Computed properties of Co4PdCu (P-6)

Co4PdCu was derived from Co4NiCu (P-6; itself made from Co by substitution) by replacing Ni by Pd.

How was it computed?
Structure relaxed by PBEsol in the program VASP. Also run on that structure: the hybrid HSE06 (our DFT code) and r2SCAN+SOC (VASP).

Computing times, on virtual CPUs of a shared AMD EPYC server
Method | k-points | One run
PBEsol (VASP) | 10×10×9 | not given
r2SCAN+SOC (VASP) | 10×10×9 | not given
r2SCAN (our DFT code) | 10×10×9 | 1.7 min on 1 CPU
HSE06 (our DFT code) | 8×8×7 | 65 s on 8 CPUs
HSEsol (our DFT code) | 8×8×7 | 60 s on 8 CPUs
PBEsol+DMFT (w2dynamics) | 12×14×14 | not given
One run is the wall time to compute the 6-atom cell from scratch, at fixed geometry with those k-points, plus any analysis of its bands, orbitals and charges, which differs between methods. DMFT's k-points and times are for primitive cells, which can have fewer atoms, and one run covers its bands and all the iterations of its loop.

The anisotropy is the energy with the spins across an axis, as a mean over such directions, less that with them along it. Here that axis is the crystal's main axis of symmetry. It is the spin-orbit part alone, with no dipolar or shape energy, for a perfectly ordered crystal at 0 K, from the magnetic force theorem on a finer k-mesh than the one listed (in the first method, 17×17×16). In tests on 17 metals, PBEsol gave the measured sign for 16, but came within a factor of two for only 10. HSE06 tends to make a metal's bands too wide and its moments too large, so a GGA is often nearer to measurement. The spins were started parallel, and another order may lie lower.

What does the calculation predict?
Property | Method and value
Formation energy (eV/atom) | PBEsol gives 0.103
Spin moment per atom (μB) | PBEsol gives 1.18, HSE06 gives 1.37, r2SCAN+SOC gives 1.28
Volume per atom (Å³) | PBEsol gives 11.32
Magnetocrystalline anisotropy (positive for an easy axis), in meV/atom | PBEsol gives 0.047

It has no band gap in PBEsol, and the states at the Fermi level are mainly Co d. It has none in HSE06 or HSEsol either. r2SCAN in our DFT code disagrees on the magnetocrystalline anisotropy (positive for an easy axis), giving 0.143 meV/atom. Dynamical mean-field theory (PBEsol+DMFT in w2dynamics; U = 7.3 eV and J = 0.88 eV on Co d; U = 5.1 eV and J = 0.7 eV on Pd d) describes the paramagnet at 600 K. Such results depend on U and J. The paramagnet is a metal whose quasiparticles are damped, so its mass enhancement is rough. It has a mass enhancement of 3.0 and unscreened d moments of up to 1.2 μB.

What is known of its stability?
At 0 K, PBEsol in our DFT code finds no imaginary vibration at the zone centre. In PBEsol it is unstable against its elements.

Where are the atoms?
The crystal is hexagonal (P-6). Its primitive cell in extended XYZ format, in Å:
6
Lattice="4.3717 0 0 -2.1859 3.786 0 0 0 4.105" pbc="T T T"
Co 1.426 2.476 2.052
Co -0.671 3.783 2.052
Co -0.755 1.313 2.052
Co 0 2.524 0
Pd 0 0 0
Cu 2.186 1.262 0